Relaxed structures: CaTaFe4

Biaxial strain was applied to CaTaFe4 in the (001) plane. Positive strain is tensile. The atoms and the rest of the lattice relaxed, so that the only stress is the imposed one.

CaTaFe4 (F-43m), +1% biaxial strain in the (001) plane, spin-polarized, relaxed in PBEsol (VASP):
{"group": "I-4m2", "cell": {"a": 4.918, "c": 6.811}, "sites": [["Ca", "2b", 0, 0, 0.5], ["Fe", "8i", 0, 0.2495, 0.8765], ["Ta", "2c", 0, 0.5, 0.25]]}

CaTaFe4 (F-43m), +2% biaxial strain in the (001) plane, spin-polarized, relaxed in PBEsol (VASP):
{"group": "I-4m2", "cell": {"a": 4.967, "c": 6.733}, "sites": [["Ca", "2b", 0, 0, 0.5], ["Fe", "8i", 0, 0.2506, 0.8775], ["Ta", "2c", 0, 0.5, 0.25]]}

CaTaFe4 (F-43m), +3% biaxial strain in the (001) plane, spin-polarized, relaxed in PBEsol (VASP):
{"group": "I-4m2", "cell": {"a": 5.016, "c": 6.654}, "sites": [["Ca", "2b", 0, 0, 0.5], ["Fe", "8i", 0, 0.2518, 0.1212], ["Ta", "2d", 0, 0.5, 0.75]]}

CaTaFe4 (F-43m), +3% biaxial strain in the (001) plane, other dimensions held, spin-polarized, relaxed in PBEsol (VASP):
{"group": "I-4m2", "cell": {"a": 5.016, "c": 6.887}, "sites": [["Ca", "2b", 0, 0, 0.5], ["Fe", "8i", 0, 0.2502, 0.1228], ["Ta", "2d", 0, 0.5, 0.75]]}
